Relaxed structures: Pd7Au6Sn3

One point defect at a time was put into Pd7Au6Sn3: Sn vacancy (next to 12 Pd); Sn vacancy (next to 4 Au and 8 Pd); C interstitial. The perfect cell has 32 atoms. Its lattice was held, and the atoms relaxed.

A neutral Sn vacancy (next to 12 Pd) in Pd7Au6Sn3 (P4/mmm), 32-atom cell, relaxed in r2SCAN:
{"group": "I4/mmm", "cell": {"a": 5.696, "c": 33.23}, "sites": [["Au", "4d", 0, 0.5, 0.25], ["Au", "4e", 0, 0, 0.2498], ["Au", "16m", 0.25, 0.25, 0.1846], ["Pd", "4c", 0, 0.5, 0], ["Pd", "8g", 0, 0.5, 0.1225], ["Pd", "16m", 0.2483, 0.2483, 0.4416], ["Sn", "2a", 0, 0, 0], ["Sn", "4e", 0, 0, 0.113], ["Sn", "4e", 0, 0, 0.3865]]}

A neutral Sn vacancy (next to 12 Pd) in Pd7Au6Sn3 (P4/mmm), 32-atom cell, relaxed in PBEsol:
{"group": "I4/mmm", "cell": {"a": 5.666, "c": 32.754}, "sites": [["Au", "4d", 0, 0.5, 0.25], ["Au", "4e", 0, 0, 0.2499], ["Au", "16m", 0.2498, 0.2498, 0.1849], ["Pd", "4c", 0, 0.5, 0], ["Pd", "8g", 0, 0.5, 0.1226], ["Pd", "16m", 0.2477, 0.2477, 0.4415], ["Sn", "2a", 0, 0, 0], ["Sn", "4e", 0, 0, 0.1138], ["Sn", "4e", 0, 0, 0.3855]]}

A neutral Sn vacancy (next to 4 Au and 8 Pd) in Pd7Au6Sn3 (P4/mmm), 32-atom cell, relaxed in r2SCAN:
{"group": "I4mm", "cell": {"a": 5.696, "c": 33.23}, "sites": [["Au", "2a", 0, 0, 0.2536], ["Au", "2a", 0, 0, 0.7524], ["Au", "4b", 0, 0.5, 0.2517], ["Au", "8c", 0.2458, 0.2458, 0.3181], ["Au", "8c", 0.25, 0.25, 0.6862], ["Pd", "4b", 0, 0.5, 0.1226], ["Pd", "4b", 0, 0.5, 0.3783], ["Pd", "4b", 0, 0.5, 0.4989], ["Pd", "8c", 0.2469, 0.2469, 0.4378], ["Pd", "8c", 0.249, 0.249, 0.0589], ["Sn", "2a", 0, 0, 0.1159], ["Sn", "2a", 0, 0, 0.4965], ["Sn", "2a", 0, 0, 0.6153], ["Sn", "2a", 0, 0, 0.8824], ["Sn", "2a", 0, 0, 0.9948]]}

A neutral Sn vacancy (next to 4 Au and 8 Pd) in Pd7Au6Sn3 (P4/mmm), 32-atom cell, relaxed in PBEsol:
{"group": "I4mm", "cell": {"a": 5.666, "c": 32.754}, "sites": [["Au", "2a", 0, 0, 0.2533], ["Au", "2a", 0, 0, 0.7528], ["Au", "4b", 0, 0.5, 0.2517], ["Au", "8c", 0.2458, 0.2458, 0.3177], ["Au", "8c", 0.2498, 0.2498, 0.6866], ["Pd", "4b", 0, 0.5, 0.1227], ["Pd", "4b", 0, 0.5, 0.3779], ["Pd", "4b", 0, 0.5, 0.4988], ["Pd", "8c", 0.2463, 0.2463, 0.4374], ["Pd", "8c", 0.249, 0.249, 0.0591], ["Sn", "2a", 0, 0, 0.117], ["Sn", "2a", 0, 0, 0.4967], ["Sn", "2a", 0, 0, 0.6163], ["Sn", "2a", 0, 0, 0.8818], ["Sn", "2a", 0, 0, 0.9949]]}

A neutral C interstitial in Pd7Au6Sn3 (P4/mmm), 32-atom cell, relaxed in r2SCAN:
{"group": "I4mm", "cell": {"a": 5.696, "c": 33.23}, "sites": [["Au", "2a", 0, 0, 0.2561], ["Au", "2a", 0, 0, 0.7518], ["Au", "4b", 0, 0.5, 0.2549], ["Au", "8c", 0.2434, 0.2434, 0.6885], ["Au", "8c", 0.2484, 0.2484, 0.8178], ["C", "2a", 0, 0, 0.1701], ["Pd", "4b", 0, 0.5, 0.1204], ["Pd", "4b", 0, 0.5, 0.3798], ["Pd", "4b", 0, 0.5, 0.4986], ["Pd", "8c", 0.2452, 0.2452, 0.5573], ["Pd", "8c", 0.2495, 0.2495, 0.9399], ["Sn", "2a", 0, 0, 0.1068], ["Sn", "2a", 0, 0, 0.3832], ["Sn", "2a", 0, 0, 0.4973], ["Sn", "2a", 0, 0, 0.6166], ["Sn", "2a", 0, 0, 0.8822], ["Sn", "2a", 0, 0, 0.9991]]}

A neutral C interstitial in Pd7Au6Sn3 (P4/mmm), 32-atom cell, relaxed in PBEsol:
{"group": "I4mm", "cell": {"a": 5.666, "c": 32.754}, "sites": [["Au", "2a", 0, 0, 0.2548], ["Au", "2a", 0, 0, 0.7523], ["Au", "4b", 0, 0.5, 0.2542], ["Au", "8c", 0.2429, 0.2429, 0.6885], ["Au", "8c", 0.249, 0.249, 0.8171], ["C", "2a", 0, 0, 0.172], ["Pd", "4b", 0, 0.5, 0.1214], ["Pd", "4b", 0, 0.5, 0.3793], ["Pd", "4b", 0, 0.5, 0.4986], ["Pd", "8c", 0.2455, 0.2455, 0.5577], ["Pd", "8c", 0.2496, 0.2496, 0.9396], ["Sn", "2a", 0, 0, 0.1079], ["Sn", "2a", 0, 0, 0.3825], ["Sn", "2a", 0, 0, 0.4976], ["Sn", "2a", 0, 0, 0.6172], ["Sn", "2a", 0, 0, 0.8817], ["Sn", "2a", 0, 0, 0.9992]]}
